Relaxed structures: MgZn2In2O6

In MgZn2In2O6, every In atom was replaced by Al, Sc or Ga. Each began in the structure of MgZn2In2O6, and the atoms and the lattice relaxed within its symmetry.

MgZn2In2O6 (R3m), relaxed in optB88-vdW (SIESTA):
{"group": "R3m", "cell": {"a": 3.474, "c": 41.845}, "sites": [["In", "3a", 0, 0, 0.0015], ["In", "3a", 0, 0, 0.8629], ["Mg", "3a", 0, 0, 0.7405], ["O", "3a", 0, 0, 0.0839], ["O", "3a", 0, 0, 0.1916], ["O", "3a", 0, 0, 0.3091], ["O", "3a", 0, 0, 0.6923], ["O", "3a", 0, 0, 0.8091], ["O", "3a", 0, 0, 0.915], ["Zn", "3a", 0, 0, 0.1315], ["Zn", "3a", 0, 0, 0.2627]]}

MgZn2Al2O6 (R3m), relaxed in PBEsol (our DFT code):
{"group": "R3m", "cell": {"a": 3.116, "c": 41.148}, "sites": [["Al", "3a", 0, 0, 0.864], ["Al", "3a", 0, 0, 0.9983], ["Mg", "3a", 0, 0, 0.7355], ["O", "3a", 0, 0, 0.0851], ["O", "3a", 0, 0, 0.1974], ["O", "3a", 0, 0, 0.3097], ["O", "3a", 0, 0, 0.6875], ["O", "3a", 0, 0, 0.8174], ["O", "3a", 0, 0, 0.9106], ["Zn", "3a", 0, 0, 0.1327], ["Zn", "3a", 0, 0, 0.2619]]}

MgZn2Al2O6 (R3m), relaxed in optB88-vdW (SIESTA):
{"group": "R3m", "cell": {"a": 3.164, "c": 41.465}, "sites": [["Al", "3a", 0, 0, 0.864], ["Al", "3a", 0, 0, 0.9983], ["Mg", "3a", 0, 0, 0.7357], ["O", "3a", 0, 0, 0.0851], ["O", "3a", 0, 0, 0.1973], ["O", "3a", 0, 0, 0.3096], ["O", "3a", 0, 0, 0.6875], ["O", "3a", 0, 0, 0.8174], ["O", "3a", 0, 0, 0.9106], ["Zn", "3a", 0, 0, 0.1331], ["Zn", "3a", 0, 0, 0.2615]]}

MgZn2Sc2O6 (R3m), relaxed in PBEsol (our DFT code):
{"group": "R3m", "cell": {"a": 3.327, "c": 41.519}, "sites": [["Mg", "3a", 0, 0, 0.2624], ["O", "3a", 0, 0, 0.0858], ["O", "3a", 0, 0, 0.1881], ["O", "3a", 0, 0, 0.3099], ["O", "3a", 0, 0, 0.6906], ["O", "3a", 0, 0, 0.804], ["O", "3a", 0, 0, 0.9163], ["Sc", "3a", 0, 0, 0.0001], ["Sc", "3a", 0, 0, 0.1366], ["Zn", "3a", 0, 0, 0.7372], ["Zn", "3a", 0, 0, 0.869]]}

MgZn2Sc2O6 (R3m), relaxed in optB88-vdW (SIESTA):
{"group": "R3m", "cell": {"a": 3.363, "c": 41.904}, "sites": [["Mg", "3a", 0, 0, 0.2623], ["O", "3a", 0, 0, 0.0861], ["O", "3a", 0, 0, 0.1878], ["O", "3a", 0, 0, 0.31], ["O", "3a", 0, 0, 0.6905], ["O", "3a", 0, 0, 0.8039], ["O", "3a", 0, 0, 0.9163], ["Sc", "3a", 0, 0, 0.0001], ["Sc", "3a", 0, 0, 0.1366], ["Zn", "3a", 0, 0, 0.7373], ["Zn", "3a", 0, 0, 0.8689]]}

MgZn2Ga2O6 (R3m), relaxed in PBEsol (our DFT code):
{"group": "R3m", "cell": {"a": 3.199, "c": 41.286}, "sites": [["Ga", "3a", 0, 0, 0.0012], ["Ga", "3a", 0, 0, 0.1362], ["Mg", "3a", 0, 0, 0.2634], ["O", "3a", 0, 0, 0.0879], ["O", "3a", 0, 0, 0.1848], ["O", "3a", 0, 0, 0.3114], ["O", "3a", 0, 0, 0.6908], ["O", "3a", 0, 0, 0.8031], ["O", "3a", 0, 0, 0.9152], ["Zn", "3a", 0, 0, 0.7383], ["Zn", "3a", 0, 0, 0.8676]]}

MgZn2Ga2O6 (R3m), relaxed in optB88-vdW (SIESTA):
{"group": "R3m", "cell": {"a": 3.253, "c": 41.639}, "sites": [["Ga", "3a", 0, 0, 0.8637], ["Ga", "3a", 0, 0, 0.9987], ["Mg", "3a", 0, 0, 0.7369], ["O", "3a", 0, 0, 0.0849], ["O", "3a", 0, 0, 0.1968], ["O", "3a", 0, 0, 0.309], ["O", "3a", 0, 0, 0.6888], ["O", "3a", 0, 0, 0.8151], ["O", "3a", 0, 0, 0.9121], ["Zn", "3a", 0, 0, 0.1327], ["Zn", "3a", 0, 0, 0.2614]]}

MgZn2Sc2O6 (R3m), held on the lattice of MgZn2In2O6, relaxed in r2SCAN (our DFT code):
{"group": "R3m", "cell": {"a": 3.416, "c": 41.545}, "sites": [["Mg", "3a", 0, 0, 0.738], ["O", "3a", 0, 0, 0.0836], ["O", "3a", 0, 0, 0.1959], ["O", "3a", 0, 0, 0.3095], ["O", "3a", 0, 0, 0.6901], ["O", "3a", 0, 0, 0.8114], ["O", "3a", 0, 0, 0.9143], ["Sc", "3a", 0, 0, 0], ["Sc", "3a", 0, 0, 0.8634], ["Zn", "3a", 0, 0, 0.1312], ["Zn", "3a", 0, 0, 0.2626]]}

MgZn2Sc2O6 (R3m), held on the lattice of MgZn2In2O6, relaxed in PBEsol (our DFT code):
{"group": "R3m", "cell": {"a": 3.418, "c": 41.467}, "sites": [["Mg", "3a", 0, 0, 0.2621], ["O", "3a", 0, 0, 0.0857], ["O", "3a", 0, 0, 0.1884], ["O", "3a", 0, 0, 0.3103], ["O", "3a", 0, 0, 0.6904], ["O", "3a", 0, 0, 0.804], ["O", "3a", 0, 0, 0.9164], ["Sc", "3a", 0, 0, 0.0001], ["Sc", "3a", 0, 0, 0.1366], ["Zn", "3a", 0, 0, 0.7374], ["Zn", "3a", 0, 0, 0.8687]]}

MgZn2Sc2O6 (R3m), held on the lattice of MgZn2In2O6, relaxed in optB88-vdW (SIESTA):
{"group": "R3m", "cell": {"a": 3.473, "c": 41.842}, "sites": [["Mg", "3a", 0, 0, 0.738], ["O", "3a", 0, 0, 0.0836], ["O", "3a", 0, 0, 0.1961], ["O", "3a", 0, 0, 0.3097], ["O", "3a", 0, 0, 0.6895], ["O", "3a", 0, 0, 0.8119], ["O", "3a", 0, 0, 0.9141], ["Sc", "3a", 0, 0, 0.8634], ["Sc", "3a", 0, 0, 0.9998], ["Zn", "3a", 0, 0, 0.1316], ["Zn", "3a", 0, 0, 0.2624]]}
